Relaxed structures: In2Ga2P3As

In In2Ga2P3As, one In atom in 8 (next to 4 P) was replaced by Al, Cd or Pb. All runs used one cell of 32 atoms, in which the atoms and the lattice relaxed.

In2Ga2P3As (Cm), relaxed in r2SCAN+rVV10:
{"group": "Cm", "cell": {"a": 15.023, "b": 4.026, "c": 6.975, "beta": 117.65}, "sites": [["As", "2a", 0.194, 0, 0.8614], ["Ga", "2a", 0.2508, 0, 0.5783], ["Ga", "2a", 0.2532, 0.5, 0.0924], ["In", "2a", 0.0015, 0.5, 0.1673], ["In", "2a", 0.4977, 0.5, 0.6653], ["P", "2a", 0.1945, 0.5, 0.3603], ["P", "2a", 0.4277, 0, 0.7617], ["P", "2a", 0.4305, 0.5, 0.2633]]}

Al substituting for In (next to 4 P) in In2Ga2P3As (Cm), 1 in 8, relaxed in r2SCAN:
32
Lattice="-3.2521 4.0227 6.1624 3.2521 4.0227 -6.1624 -11.7393 -4.0227 -6.1952" pbc="T T T"
In -9.511 0 -10.287
P -5.987 0 -8.402
P -9.845 0 -7.813
P -2.423 2.104 -7.782
Ga -7.738 0 -6.753
As -7.602 -2.013 -5.332
As -7.602 2.013 -5.332
As -0.089 4.023 -5.309
P -3.933 4.023 -4.827
P -11.413 -1.997 -4.709
P -3.937 0 -4.706
P -11.413 1.997 -4.709
In -12.813 0 -4.147
In -5.294 2.016 -4.115
Ga -9.346 -1.995 -3.563
Ga -9.346 1.995 -3.563
Ga -1.896 4.023 -3.603
P -9.114 0 -2.173
P -1.765 2.017 -2.231
P -1.765 6.029 -2.231
P -13.083 0 -1.659
P -5.675 1.919 -1.62
Al -6.949 0 -1.035
In 0.519 2.01 -1.026
In -6.97 4.023 -1.046
In 0.519 6.035 -1.026
Ga -10.961 0 -0.599
Ga -3.534 1.992 -0.589
Ga -3.534 6.053 -0.589
As -3.386 4.023 0.821
In -8.546 2.007 2.048
Ga -5.134 4.023 2.591

Al substituting for In (next to 4 P) in In2Ga2P3As (Cm), 1 in 8, relaxed in PBEsol:
32
Lattice="-3.242 4.0099 6.1431 3.242 4.0099 -6.1431 -11.6924 -4.0099 -6.1704" pbc="T T T"
In -9.47 0 -10.25
P -5.961 0 -8.373
P -9.808 0 -7.785
P -2.412 2.094 -7.758
Ga -7.704 0 -6.728
As -7.572 -2.007 -5.311
As -7.572 2.007 -5.311
As -0.087 4.01 -5.291
P -3.915 4.01 -4.807
P -11.368 -1.99 -4.691
P -3.92 0 -4.69
P -11.368 1.99 -4.691
In -12.764 0 -4.13
In -5.271 2.01 -4.1
Ga -1.884 4.01 -3.585
Ga -9.307 -1.988 -3.544
Ga -9.307 1.988 -3.544
P -9.082 0 -2.163
P -1.756 2.011 -2.222
P -1.756 6.009 -2.222
P -13.038 0 -1.651
P -5.654 1.916 -1.615
Al -6.926 0 -1.03
In 0.515 2.004 -1.023
In -6.944 4.01 -1.04
In 0.515 6.016 -1.023
Ga -10.919 0 -0.596
Ga -3.519 1.986 -0.587
Ga -3.519 6.034 -0.587
As -3.375 4.01 0.819
In -8.513 2 2.043
Ga -5.111 4.01 2.589

Al substituting for In (next to 4 P) in In2Ga2P3As (Cm), 1 in 8, relaxed in r2SCAN+rVV10:
32
Lattice="-3.2403 4.008 6.1399 3.2403 4.008 -6.1399 -11.7063 -4.008 -6.1776" pbc="T T T"
In -9.487 0 -10.256
P -5.972 0 -8.376
P -9.817 0 -7.788
P -2.418 2.096 -7.756
Ga -7.716 0 -6.732
As -7.582 -2.006 -5.316
As -7.582 2.006 -5.316
As -0.09 4.008 -5.29
P -3.92 4.008 -4.811
P -11.378 -1.989 -4.696
P -3.925 0 -4.691
P -11.378 1.989 -4.696
In -12.78 0 -4.139
In -5.281 2.009 -4.103
Ga -9.318 -1.987 -3.553
Ga -9.318 1.987 -3.553
Ga -1.89 4.008 -3.59
P -9.087 0 -2.168
P -1.76 2.01 -2.224
P -1.76 6.006 -2.224
P -13.044 0 -1.658
P -5.658 1.912 -1.616
Al -6.931 0 -1.035
In 0.514 2.003 -1.023
In -6.951 4.008 -1.046
In 0.514 6.013 -1.023
Ga -10.929 0 -0.601
Ga -3.524 1.985 -0.589
Ga -3.524 6.031 -0.589
As -3.377 4.008 0.817
In -8.522 1.999 2.036
Ga -5.116 4.008 2.582

Cd substituting for In (next to 4 P) in In2Ga2P3As (Cm), 1 in 8, relaxed in r2SCAN:
32
Lattice="-3.2552 4.0263 6.1711 3.2552 4.0263 -6.1711 -11.8525 -4.0263 -6.2578" pbc="T T T"
In -9.673 0 -10.368
P -6.05 0 -8.455
P -9.926 0 -7.869
P -2.376 2.032 -7.816
Ga -7.806 0 -6.799
As -7.672 -2.019 -5.366
As -7.672 2.019 -5.366
As -0.134 4.026 -5.333
P -11.538 -2.022 -4.784
P -11.538 2.022 -4.784
P -3.982 0 -4.738
P -3.958 4.026 -4.749
In -12.899 0 -4.185
In -5.349 2.032 -4.136
Ga -9.474 -1.999 -3.629
Ga -9.474 1.999 -3.629
Ga -1.931 4.026 -3.586
P -9.339 0 -2.293
P -1.755 2.012 -2.237
P -1.755 6.041 -2.237
P -13.2 0 -1.697
P -5.631 1.994 -1.645
Cd -7.101 0 -1.112
In -7.011 4.026 -1.093
In 0.52 2.016 -1.037
In 0.52 6.037 -1.037
Ga -11.077 0 -0.652
Ga -3.535 2.024 -0.606
Ga -3.535 6.029 -0.606
As -3.367 4.026 0.85
In -8.604 1.995 2.035
Ga -5.169 4.026 2.577

Cd substituting for In (next to 4 P) in In2Ga2P3As (Cm), 1 in 8, relaxed in PBEsol:
32
Lattice="-3.2442 4.0097 6.1495 3.2442 4.0097 -6.1495 -11.7992 -4.0097 -6.229" pbc="T T T"
In -9.629 0 -10.325
P -6.018 0 -8.42
P -9.881 0 -7.836
P -2.372 2.034 -7.785
Ga -7.765 0 -6.77
As -7.636 -2.011 -5.341
As -7.636 2.011 -5.341
As -0.134 4.01 -5.312
P -11.485 -2.014 -4.761
P -11.485 2.014 -4.761
P -3.966 0 -4.721
P -3.938 4.01 -4.743
In -12.843 0 -4.165
In -5.322 2.026 -4.115
Ga -9.428 -1.991 -3.607
Ga -9.428 1.991 -3.607
Ga -1.922 4.01 -3.57
P -9.288 0 -2.275
P -1.747 2.004 -2.228
P -1.747 6.015 -2.228
P -13.144 0 -1.686
P -5.616 1.976 -1.636
Cd -7.07 0 -1.103
In -6.978 4.01 -1.087
In 0.515 2.008 -1.034
In 0.515 6.012 -1.034
Ga -11.026 0 -0.646
Ga -3.52 2.015 -0.605
Ga -3.52 6.004 -0.605
As -3.355 4.01 0.848
In -8.567 1.983 2.034
Ga -5.148 4.01 2.572

Cd substituting for In (next to 4 P) in In2Ga2P3As (Cm), 1 in 8, relaxed in r2SCAN+rVV10:
32
Lattice="-3.2468 4.0051 6.1531 3.2468 4.0051 -6.1531 -11.8209 -4.0051 -6.2391" pbc="T T T"
In -9.65 0 -10.337
P -6.034 0 -8.428
P -9.897 0 -7.846
P -2.368 2.024 -7.793
Ga -7.783 0 -6.778
As -7.651 -2.008 -5.348
As -7.651 2.008 -5.348
As -0.135 4.005 -5.315
P -11.504 -2.012 -4.771
P -11.504 2.012 -4.771
P -3.97 0 -4.725
P -3.944 4.005 -4.741
In -12.867 0 -4.174
In -5.336 2.023 -4.122
Ga -9.447 -1.989 -3.619
Ga -9.447 1.989 -3.619
Ga -1.926 4.005 -3.577
P -9.315 0 -2.285
P -1.751 2.002 -2.23
P -1.751 6.008 -2.23
P -13.162 0 -1.692
P -5.615 1.981 -1.64
Cd -7.088 0 -1.109
In -6.996 4.005 -1.088
In 0.515 2.005 -1.035
In 0.515 6.005 -1.035
Ga -11.047 0 -0.65
Ga -3.524 2.012 -0.605
Ga -3.524 5.998 -0.605
As -3.359 4.005 0.849
In -8.583 1.982 2.031
Ga -5.155 4.005 2.569

Pb substituting for In (next to 4 P) in In2Ga2P3As (Cm), 1 in 8, spin-polarized, relaxed in r2SCAN:
32
Lattice="-3.2783 4.055 6.2137 3.2783 4.055 -6.2137 -11.8937 -4.055 -6.2784" pbc="T T T"
In -9.708 0 -10.418
P -6.081 0 -8.501
P -9.974 0 -7.913
P -2.309 1.946 -7.886
Ga -7.852 0 -6.841
As -7.708 -2.027 -5.397
As -7.708 2.027 -5.397
As -0.138 4.055 -5.37
P -11.601 -2.044 -4.811
P -3.984 0 -4.759
P -11.601 2.044 -4.811
P -3.988 4.055 -4.649
In -12.925 0 -4.177
In -5.374 2.016 -4.17
Ga -9.531 -2.044 -3.671
Ga -9.531 2.044 -3.671
Ga -1.893 4.055 -3.572
P -9.517 0 -2.373
P -1.749 2.021 -2.248
P -1.749 6.089 -2.248
P -13.268 0 -1.689
P -5.587 2.109 -1.673
Pb -7.071 0 -1.078
In -7.071 4.055 -1.069
In 0.529 2.028 -1.045
In 0.529 6.082 -1.045
Ga -11.159 0 -0.622
Ga -3.492 2.05 -0.578
Ga -3.492 6.06 -0.578
As -3.365 4.055 0.878
In -8.653 2.039 2.043
Ga -5.175 4.055 2.606

Pb substituting for In (next to 4 P) in In2Ga2P3As (Cm), 1 in 8, spin-polarized, relaxed in PBEsol:
32
Lattice="-3.2719 4.0477 6.2007 3.2719 4.0477 -6.2007 -11.805 -4.0477 -6.2307" pbc="T T T"
In -9.619 0 -10.365
P -6.033 0 -8.461
P -9.907 0 -7.873
P -2.288 1.933 -7.864
Ga -7.793 0 -6.806
As -7.657 -2.02 -5.367
As -7.657 2.02 -5.367
As -0.131 4.048 -5.357
P -11.517 -2.037 -4.766
P -11.517 2.037 -4.766
P -3.948 0 -4.732
P -3.964 4.048 -4.627
In -5.337 2.006 -4.154
In -12.836 0 -4.135
Ga -9.451 -2.04 -3.626
Ga -9.451 2.04 -3.626
Ga -1.863 4.048 -3.551
P -9.414 0 -2.322
P -1.737 2.017 -2.239
P -1.737 6.078 -2.239
P -13.179 0 -1.656
P -5.56 2.114 -1.664
Pb -7.001 0 -1.051
In 0.529 2.022 -1.041
In -7.042 4.048 -1.045
In 0.529 6.073 -1.041
Ga -11.075 0 -0.589
Ga -3.464 2.045 -0.567
Ga -3.464 6.05 -0.567
As -3.354 4.048 0.878
In -8.609 2.041 2.046
Ga -5.138 4.048 2.619

Pb substituting for In (next to 4 P) in In2Ga2P3As (Cm), 1 in 8, spin-polarized, relaxed in r2SCAN+rVV10:
32
Lattice="-3.2643 4.0385 6.1886 3.2643 4.0385 -6.1886 -11.855 -4.0385 -6.2594" pbc="T T T"
P -6.063 0 -8.472
P -9.942 0 -7.887
P -2.304 1.938 -7.856
Ga -7.828 0 -6.819
As -7.683 -2.018 -5.38
As -7.683 2.018 -5.38
As -0.142 4.039 -5.35
P -11.561 -2.036 -4.797
P -11.561 2.036 -4.797
P -3.969 0 -4.741
P -3.976 4.039 -4.63
In -12.882 0 -4.167
In -5.361 2.007 -4.159
In 2.173 4.039 -4.126
Ga -9.497 -2.036 -3.66
Ga -9.497 2.036 -3.66
Ga -1.887 4.039 -3.557
P -9.48 0 -2.368
P -1.744 2.012 -2.241
P -1.744 6.065 -2.241
P -13.22 0 -1.686
P -5.569 2.101 -1.667
Pb -7.048 0 -1.075
In -7.052 4.039 -1.069
In 0.525 2.02 -1.042
In 0.525 6.057 -1.042
Ga -11.118 0 -0.623
Ga -3.48 2.042 -0.576
Ga -3.48 6.035 -0.576
As -3.353 4.039 0.874
In -8.625 2.032 2.03
Ga -5.154 4.039 2.595
